Relaxed structures: TiTa6Nb2

In TiTa6Nb2, every Ti atom was replaced by Sc, Zr or Hf. Each began in the structure of TiTa6Nb2, and the atoms and the lattice relaxed within its symmetry.

TiTa6Nb2 (P-3m1), relaxed in PBEsol (VASP):
{"group": "P-3m1", "cell": {"a": 4.614, "c": 8.522}, "sites": [["Nb", "2d", "1/3", "2/3", 0.4484], ["Ta", "2c", 0, 0, 0.3304], ["Ta", "2d", "1/3", "2/3", 0.1147], ["Ta", "2d", "1/3", "2/3", 0.7848], ["Ti", "1a", 0, 0, 0]]}

TiTa6Nb2 (P-3m1), relaxed in SCAN+rVV10 (VASP):
{"group": "P-3m1", "cell": {"a": 4.598, "c": 8.554}, "sites": [["Nb", "2d", "1/3", "2/3", 0.4485], ["Ta", "2c", 0, 0, 0.3304], ["Ta", "2d", "1/3", "2/3", 0.1153], ["Ta", "2d", "1/3", "2/3", 0.7869], ["Ti", "1a", 0, 0, 0]]}

ScTa6Nb2 (P-3m1), relaxed in PBEsol (VASP):
{"group": "P-3m1", "cell": {"a": 4.654, "c": 8.652}, "sites": [["Nb", "2d", "1/3", "2/3", 0.4521], ["Sc", "1a", 0, 0, 0], ["Ta", "2c", 0, 0, 0.3344], ["Ta", "2d", "1/3", "2/3", 0.1336], ["Ta", "2d", "1/3", "2/3", 0.7829]]}

ScTa6Nb2 (P-3m1), relaxed in SCAN+rVV10 (VASP):
{"group": "P-3m1", "cell": {"a": 4.636, "c": 8.701}, "sites": [["Nb", "2d", "1/3", "2/3", 0.4519], ["Sc", "1a", 0, 0, 0], ["Ta", "2c", 0, 0, 0.3343], ["Ta", "2d", "1/3", "2/3", 0.1354], ["Ta", "2d", "1/3", "2/3", 0.7827]]}

ZrTa6Nb2 (P-3m1), relaxed in PBEsol (VASP):
{"group": "P-3m1", "cell": {"a": 4.668, "c": 8.593}, "sites": [["Nb", "2d", "1/3", "2/3", 0.4486], ["Ta", "2c", 0, 0, 0.3363], ["Ta", "2d", "1/3", "2/3", 0.124], ["Ta", "2d", "1/3", "2/3", 0.7784], ["Zr", "1a", 0, 0, 0]]}

ZrTa6Nb2 (P-3m1), relaxed in SCAN+rVV10 (VASP):
{"group": "P-3m1", "cell": {"a": 4.657, "c": 8.618}, "sites": [["Nb", "2d", "1/3", "2/3", 0.449], ["Ta", "2c", 0, 0, 0.3366], ["Ta", "2d", "1/3", "2/3", 0.126], ["Ta", "2d", "1/3", "2/3", 0.7794], ["Zr", "1a", 0, 0, 0]]}

HfTa6Nb2 (P-3m1), relaxed in PBEsol (VASP):
{"group": "P-3m1", "cell": {"a": 4.661, "c": 8.59}, "sites": [["Hf", "1a", 0, 0, 0], ["Nb", "2d", "1/3", "2/3", 0.4497], ["Ta", "2c", 0, 0, 0.3353], ["Ta", "2d", "1/3", "2/3", 0.1241], ["Ta", "2d", "1/3", "2/3", 0.7817]]}

HfTa6Nb2 (P-3m1), relaxed in SCAN+rVV10 (VASP):
{"group": "P-3m1", "cell": {"a": 4.646, "c": 8.599}, "sites": [["Hf", "1a", 0, 0, 0], ["Nb", "2d", "1/3", "2/3", 0.4494], ["Ta", "2c", 0, 0, 0.3349], ["Ta", "2d", "1/3", "2/3", 0.124], ["Ta", "2d", "1/3", "2/3", 0.7827]]}
